Relaxed structures: Sn2AsBr

Sheets with different numbers of (010) layers were taken from layered Sn2AsBr, stacked as in the bulk. Indices refer to the conventional cell of the ordered crystal (Pmn21). Each sheet stands free in vacuum, and its atoms and in-plane lattice relaxed.

A sheet of Sn2AsBr (Pmn21), 1 layer, relaxed in rev-vdW-DF2 (Quantum ESPRESSO):
8
Lattice="4.9173 0 0 0 4.1509 0 0 0 22.1844" pbc="T T F"
Br 2.4 0 6.481
Sn 0.807 2.075 7.697
Sn 4.169 0 9.678
As 2.458 2.075 9.905
As 4.917 0 12.279
Sn 1.711 2.075 12.507
Sn 3.266 0 14.488
Br 4.859 2.075 15.704

A sheet of Sn2AsBr (Pmn21), 2 layers, relaxed in rev-vdW-DF2 (Quantum ESPRESSO):
16
Lattice="4.9149 0 0 0 4.1553 0 0 0 33.6943" pbc="T T F"
Br 2.404 0 6.496
Sn 0.814 2.078 7.712
Sn 4.178 0 9.697
As 2.467 2.078 9.919
As 4.905 0 12.303
Sn 1.702 2.078 12.514
Sn 3.22 0 14.511
Br 4.883 2.078 15.684
Br 2.426 0 18.01
Sn 0.763 2.078 19.183
Sn 4.16 0 21.18
As 2.448 2.078 21.392
As 0.009 0 23.776
Sn 1.721 2.078 23.998
Sn 3.271 0 25.982
Br 4.862 2.078 27.198
